Cs2SrSn2Se3S (Cm)

This crystal was derived from Cs2SrSn2Se4 (C2/m) by replacing 25% of the Se by S in an ordered pattern.

We optimised the atoms and lattice with plane-wave HSE06 in our DFT code, keeping the symmetry. We then ran SCAN (VASP) on the result. For comparison we relaxed it with r2SCAN (our DFT code) and the machine-learned potential PET-MAD-S 1.6.

Computing times, on virtual CPUs of a shared AMD EPYC server
Method | k-points | One run
HSE06 (our DFT code) | 4×2×4 | 90 s on 2 CPUs
r2SCAN (our DFT code) | 6×3×6 | 2 min on 1 CPU
SCAN (VASP) | 6×3×6 | not given
PET-MAD-S 1.6 | n/a | under 1 s on 1 CPU
One run is the wall time to compute the 9-atom cell from scratch, at fixed geometry with those k-points, plus any analysis of its bands, orbitals and charges, which differs between methods. Semilocal runs correct the energies, forces and stresses of HSE06 (our DFT code) for a coarse k-mesh, and a single run's time leaves them out.

The formation energy's elemental references include the S8 molecule. The HSE06 k-mesh is coarse, which can put its gap about 0.05 eV off.

Property | Method and value
Band gap (eV) | HSE06 gives 1.29, r2SCAN gives 1.08, SCAN gives 1.01
Formation energy (eV/atom) | HSE06 gives −1.174, r2SCAN gives −1.266, PET-MAD-S 1.6 gives −1.266
Volume per atom (Å³) | HSE06 gives 35.15, r2SCAN gives 34.83, PET-MAD-S 1.6 gives 34.77
Bulk modulus (GPa) | PET-MAD-S 1.6 gives 21
Harmonic-mean electron mass (m_e) | r2SCAN gives 0.402
Harmonic-mean hole mass (m_e) | r2SCAN gives 0.63

In HSE06 the gap is indirect.

At 0 K, HSE06 finds no imaginary vibration at the zone centre. Its HSE06 energy of mixing from Cs2SrSn2Se4 and Cs2SrSn2S4 in the C2/m structure is +4 meV/atom.

Monoclinic, Cm (No. 8), with a = 18.401 Å, b = 4.251 Å, c = 9.081 Å, β = 117.0°
S 2a (0.8214, 0, 0.780)
Se 2a (0.1841, 0, 0.231), 2a (0.5443, 0, 0.800), 2a (0.4538, 0, 0.198)
Sr 2a (0.9986, 0, 0.999)
Sn 2a (0.6935, 0, 0.042), 2a (0.3079, 0, 0.945)
Cs 2a (0.8772, 0, 0.459), 2a (0.1192, 0, 0.546)